Relaxed structures: IrO2

In IrO2, one O atom in 16 was replaced by N, F or P. All runs used one cell of 24 atoms, in which the atoms and the lattice relaxed.

P substituting for O in IrO2 (P42/mnm), 1 in 16, relaxed in PBEsol (Quantum ESPRESSO):
{"group": "Imm2", "cell": {"a": 6.322, "b": 12.773, "c": 6.536}, "sites": [["Ir", "2a", 0, 0, 0.9783], ["Ir", "2b", 0, 0.5, 0.0068], ["Ir", "4d", 0, 0.1294, 0.5007], ["Ir", "4d", 0, 0.2515, 0.0035], ["Ir", "4d", 0, 0.3765, 0.5015], ["O", "2a", 0, 0, 0.6749], ["O", "2b", 0, 0.5, 0.3095], ["O", "2b", 0, 0.5, 0.6953], ["O", "4d", 0, 0.2517, 0.3121], ["O", "4d", 0, 0.259, 0.7028], ["O", "8e", 0.1887, 0.3738, 0.0117], ["O", "8e", 0.1915, 0.1268, 0.9875], ["P", "2a", 0, 0, 0.2972]]}
